Computed properties of AlSi4Mo5 (P4/mmm)

AlSi4Mo5 was derived from TaNb4Mo5 (P4/mmm) by replacing Ta by Al, then replacing Nb by Si.

Method
Structure relaxed by r2SCAN in the program VASP. Relaxed separately: PBEsol (VASP) and the machine-learned potential PET-OMAD-S.

Computing times, on virtual CPUs of a shared Intel Xeon server
Method | k-points | One run
r2SCAN (VASP) | 10×10×2 | not given
r2SCAN (GPAW) | 10×10×2 | 3.1 min on 8 CPUs
PBEsol (VASP) | 10×10×2 | not given
OFR2 (VASP) | 10×10×2 | not given
PET-OMAD-S | n/a | under 1 s on 1 CPU
One run is the wall time to compute the 10-atom cell from scratch, at fixed geometry with those k-points, plus any analysis of its bands, orbitals and charges, which differs between methods.

A machine-learned potential finds that this structure, once disturbed, distorts and gains at least 95 meV per atom. The density of states is a broadened average over interpolated bands, and can be 20% or more from the value at the Fermi level itself.

Properties
Property | Method and value
Formation energy (eV/atom) | r2SCAN gives −0.027, PBEsol gives −0.141, PET-OMAD-S gives −0.171
Volume per atom (Å³) | r2SCAN gives 14.22, PBEsol gives 14.07, PET-OMAD-S gives 13.98
Bulk modulus (GPa) | PET-OMAD-S gives 198
Density of states at E_F (states/eV per atom) | r2SCAN gives 1.07, PBEsol gives 1.13

It has no band gap in r2SCAN, and the states at the Fermi level are mainly Mo d.

Stability
At 0 K, PET-OMAD-S finds it unstable, with imaginary vibration in a supercell of 40 atoms (down to 83i cm⁻¹).

Structure
The crystal is tetragonal (P4/mmm). Its primitive cell in JSON:
{"lattice_angstrom": [[2.9913, 0.0, 0.0], [0.0, 2.9913, 0.0], [0.0, 0.0, 15.887]], "species": ["Si", "Si", "Si", "Si", "Mo", "Mo", "Mo", "Mo", "Mo", "Al"], "fractional": [[0.0, 0.0, 0.2074], [0.0, 0.0, 0.7926], [0.0, 0.0, 0.4026], [0.0, 0.0, 0.5974], [0.5, 0.5, 0.5], [0.5, 0.5, 0.1132], [0.5, 0.5, 0.8868], [0.5, 0.5, 0.3044], [0.5, 0.5, 0.6956], [0.0, 0.0, 0.0]]}